Relaxed structures: CaAg2Ga2

One point defect at a time was put into CaAg2Ga2: Ga vacancy (4-fold site); N interstitial. The perfect cell has 30 atoms. Its lattice was held, and the atoms relaxed.

CaAg2Ga2 (P4/nmm), relaxed in r2SCAN:
{"group": "P4/nmm", "origin": 2, "cell": {"a": 4.325, "c": 10.983}, "sites": [["Ag", "2a", 0.25, 0.75, 0], ["Ag", "2c", 0.25, 0.25, 0.3633], ["Ca", "2c", 0.25, 0.25, 0.7497], ["Ga", "2b", 0.25, 0.75, 0.5], ["Ga", "2c", 0.25, 0.25, 0.1328]]}

A neutral Ga vacancy (4-fold site) in CaAg2Ga2 (P4/nmm), 30-atom cell, relaxed in r2SCAN:
{"group": "C222", "cell": {"a": 6.117, "b": 18.35, "c": 10.983}, "sites": [["Ag", "2a", 0, 0, 0], ["Ag", "2b", 0, 0.5, 0], ["Ag", "4g", 0, 0.1588, 0], ["Ag", "4g", 0, 0.3423, 0], ["Ag", "4k", 0.25, 0.25, 0.6531], ["Ag", "8l", 0.2313, 0.0825, 0.3814], ["Ca", "4k", 0.25, 0.25, 0.2396], ["Ca", "8l", 0.2405, 0.4166, 0.7408], ["Ga", "2c", 0, 0.5, 0.5], ["Ga", "4h", 0, 0.177, 0.5], ["Ga", "4h", 0, 0.3264, 0.5], ["Ga", "4k", 0.25, 0.25, 0.8831], ["Ga", "8l", 0.2443, 0.0784, 0.1469]]}

A neutral Ga vacancy (4-fold site) in CaAg2Ga2 (P4/nmm), 30-atom cell, relaxed in PBEsol:
{"group": "C222", "cell": {"a": 6.055, "b": 18.164, "c": 10.941}, "sites": [["Ag", "2a", 0, 0, 0], ["Ag", "2b", 0, 0.5, 0], ["Ag", "4g", 0, 0.159, 0], ["Ag", "4g", 0, 0.3424, 0], ["Ag", "4k", 0.25, 0.25, 0.6482], ["Ag", "8l", 0.1819, 0.0665, 0.3923], ["Ca", "4k", 0.25, 0.25, 0.2404], ["Ca", "8l", 0.2287, 0.4137, 0.7479], ["Ga", "2c", 0, 0.5, 0.5], ["Ga", "4h", 0, 0.1781, 0.5], ["Ga", "4h", 0, 0.3364, 0.5], ["Ga", "4k", 0.25, 0.25, 0.8794], ["Ga", "8l", 0.2388, 0.0786, 0.1525]]}

A neutral N interstitial in CaAg2Ga2 (P4/nmm), 30-atom cell, relaxed in r2SCAN:
31
Lattice="4.3252 4.3252 0 -8.6503 4.3252 0 0 0 10.983" pbc="T T T"
Ag -2.093 2.163 0.329
Ga -4.255 6.488 1.311
Ga 0.142 2.216 1.563
Ga -0.002 6.435 1.563
Ca -6.418 4.325 2.627
Ca -2.116 4.294 2.81
Ca 2.255 4.357 2.81
Ag -4.255 6.488 3.84
Ag 0.172 2.136 4.059
Ag -4.358 2.189 4.059
Ga -2.093 2.163 5.344
Ga -8.432 4.257 5.461
Ga 0.07 4.325 5.489
Ga -4.404 4.393 5.461
Ga -6.311 6.312 5.472
Ga -2.199 6.664 5.472
Ag 2.318 4.23 6.769
Ag -2.179 4.42 6.769
Ag -6.418 4.325 7.203
Ca -4.264 2.132 8.097
Ca 0.079 2.193 8.097
Ca -4.255 6.488 8.307
N -2.093 2.163 8.974
Ga -2.081 4.097 9.321
Ga 2.22 4.553 9.321
Ga -6.418 4.325 9.706
Ag 2.166 2.338 10.909
Ag 0.07 4.325 10.935
Ag -2.026 6.313 10.909
Ag -0.009 0.084 10.981
Ag -4.176 4.241 10.981

A neutral N interstitial in CaAg2Ga2 (P4/nmm), 30-atom cell, relaxed in PBEsol:
31
Lattice="4.2814 4.2814 0 -8.5628 4.2814 0 0 0 10.9406" pbc="T T T"
Ag -2.072 2.141 0.295
Ga -4.212 6.422 1.32
Ga 0.14 2.185 1.548
Ga -0.002 6.378 1.548
Ca -6.353 4.281 2.623
Ca -2.093 4.247 2.782
Ca 2.231 4.316 2.782
Ag -4.212 6.422 3.825
Ag 0.164 2.121 4.027
Ag -4.307 2.16 4.027
Ga -2.072 2.141 5.342
Ga -8.376 4.219 5.435
Ga -4.33 4.343 5.435
Ga -6.252 6.287 5.448
Ga -2.172 6.558 5.448
Ga 0.069 4.281 5.471
Ag 2.284 4.204 6.789
Ag -2.146 4.359 6.789
Ag -6.353 4.281 7.131
Ca -4.229 2.117 8.089
Ca 0.086 2.164 8.089
Ca -4.212 6.422 8.273
N -2.072 2.141 8.925
Ga -2.055 4.084 9.318
Ga 2.193 4.479 9.318
Ga -6.353 4.281 9.621
Ag 0.006 0.075 10.934
Ag 2.152 2.293 10.861
Ag -4.15 4.207 10.934
Ag 0.069 4.281 10.912
Ag -2.014 6.27 10.861
